Relaxed structures: VTaC2

A uniaxial stress strained VTaC2 along [100]. Positive strain is tensile. The atoms and the rest of the lattice relaxed, so that the only stress is the imposed one.

VTaC2 (I41/amd), -2% uniaxial strain along [100], relaxed in PBEsol (VASP):
{"group": "Imma", "cell": {"a": 4.23, "b": 4.328, "c": 8.61}, "sites": [["C", "4e", 0, 0.25, 0.1209], ["C", "4e", 0, 0.25, 0.6293], ["Ta", "4e", 0, 0.25, 0.3755], ["V", "4e", 0, 0.25, 0.8741]]}

VTaC2 (I41/amd), -1% uniaxial strain along [100], relaxed in PBEsol (VASP):
{"group": "Imma", "cell": {"a": 4.273, "b": 4.322, "c": 8.595}, "sites": [["C", "4e", 0, 0.25, 0.1207], ["C", "4e", 0, 0.25, 0.6294], ["Ta", "4e", 0, 0.25, 0.3752], ["V", "4e", 0, 0.25, 0.8746]]}

VTaC2 (I41/amd), +1% uniaxial strain along [100], relaxed in PBEsol (VASP):
{"group": "Imma", "cell": {"a": 4.31, "b": 4.359, "c": 8.566}, "sites": [["C", "4e", 0, 0.25, 0.1205], ["C", "4e", 0, 0.25, 0.6296], ["Ta", "4e", 0, 0.25, 0.3752], ["V", "4e", 0, 0.25, 0.8747]]}

VTaC2 (I41/amd), +2% uniaxial strain along [100], relaxed in PBEsol (VASP):
{"group": "Imma", "cell": {"a": 4.305, "b": 4.402, "c": 8.552}, "sites": [["C", "4e", 0, 0.25, 0.1205], ["C", "4e", 0, 0.25, 0.6298], ["Ta", "4e", 0, 0.25, 0.3754], ["V", "4e", 0, 0.25, 0.8746]]}

VTaC2 (I41/amd), +2% uniaxial strain along [100], other dimensions held, relaxed in PBEsol (VASP):
{"group": "Imma", "cell": {"a": 4.316, "b": 4.402, "c": 8.581}, "sites": [["C", "4e", 0, 0.25, 0.1206], ["C", "4e", 0, 0.25, 0.6296], ["Ta", "4e", 0, 0.25, 0.3754], ["V", "4e", 0, 0.25, 0.8745]]}
